Relaxed structures: SnWO4

One point defect at a time was put into SnWO4: W vacancy; Sn vacancy. The perfect cell has 24 atoms. Its lattice was held, and the atoms relaxed.

A neutral W vacancy in SnWO4 (I41md), 24-atom cell, relaxed in r2SCAN:
23
Lattice="0 0 6.5023 4.7068 -4.7068 0 4.7068 4.7068 0" pbc="T T T"
W 0 0 0.093
O 3.816 -3.816 1.53
O 0.891 -0.891 1.53
Sn 2.353 -2.353 1.661
O 5.576 -0.869 1.826
O 3.837 0.869 1.826
W 4.707 0 3.141
Sn 0 0 3.33
O 1.349 1.349 3.315
O 3.358 3.358 3.315
O 3.271 -1.436 3.351
O 6.143 1.436 3.351
Sn 2.353 2.353 4.722
O 5.59 -0.884 4.793
O 3.823 0.884 4.793
W 2.353 -2.353 4.944
O 3.689 -3.689 5
O 1.017 -1.017 5
O 1.265 1.265 6.21
O 3.442 3.442 6.21
O 3.248 -1.459 6.49
Sn 4.707 0 6.469
O 6.165 1.459 6.49

A neutral W vacancy in SnWO4 (I41md), 24-atom cell, relaxed in PBEsol:
23
Lattice="0 0 6.5721 4.7586 -4.7586 0 4.7586 4.7586 0" pbc="T T T"
Sn 4.759 0 0.005
W 0 0 0.065
O 3.875 -3.875 1.507
O 0.883 -0.883 1.507
Sn 2.379 -2.379 1.668
O 5.63 -0.871 1.914
O 3.888 0.871 1.914
W 4.759 0 3.24
O 1.359 1.359 3.334
O 3.399 3.399 3.334
Sn 0 0 3.36
O 3.302 -1.456 3.455
O 6.215 1.456 3.455
O 5.654 -0.895 4.843
O 3.863 0.895 4.843
Sn 2.379 2.379 4.754
W 2.379 -2.379 4.992
O 3.727 -3.727 5.059
O 1.032 -1.032 5.059
O 1.266 1.266 6.235
O 3.493 3.493 6.235
O 3.268 -1.49 6.499
O 6.249 1.49 6.499

A neutral Sn vacancy in SnWO4 (I41md), 24-atom cell, relaxed in r2SCAN:
23
Lattice="0 0 6.5023 4.7068 -4.7068 0 4.7068 4.7068 0" pbc="T T T"
Sn 4.707 0 0.016
O 1.431 1.431 0.035
O 3.276 3.276 0.035
W 0 0 0.152
O 3.813 -3.813 1.412
O 0.894 -0.894 1.412
W 2.353 2.353 1.64
O 5.657 -0.95 1.68
O 3.757 0.95 1.68
O 1.477 1.477 3.149
O 3.23 3.23 3.149
Sn 0 0 3.24
W 4.707 0 3.329
O 3.379 -1.328 3.536
O 6.035 1.328 3.536
O 3.774 -3.774 4.943
O 0.933 -0.933 4.943
O 5.617 -0.91 4.864
O 3.797 0.91 4.864
Sn 2.353 2.353 4.858
W 2.353 -2.353 4.991
O 3.266 -1.441 6.243
O 6.148 1.441 6.243

A neutral Sn vacancy in SnWO4 (I41md), 24-atom cell, relaxed in PBEsol:
23
Lattice="0 0 6.5721 4.7586 -4.7586 0 4.7586 4.7586 0" pbc="T T T"
Sn 4.759 0 0.03
W 0 0 0.111
O 1.46 1.46 0.123
O 3.299 3.299 0.123
O 3.854 -3.854 1.346
O 0.904 -0.904 1.346
W 2.379 2.379 1.668
O 5.716 -0.957 1.788
O 3.801 0.957 1.788
O 1.509 1.509 3.126
O 3.249 3.249 3.126
Sn 0 0 3.246
W 4.759 0 3.382
O 3.422 -1.337 3.589
O 6.095 1.337 3.589
O 5.664 -0.906 4.87
O 3.853 0.906 4.87
Sn 2.379 2.379 4.916
O 3.813 -3.813 5.036
W 2.379 -2.379 5.033
O 0.946 -0.946 5.036
O 3.293 -1.466 6.279
O 6.225 1.466 6.279
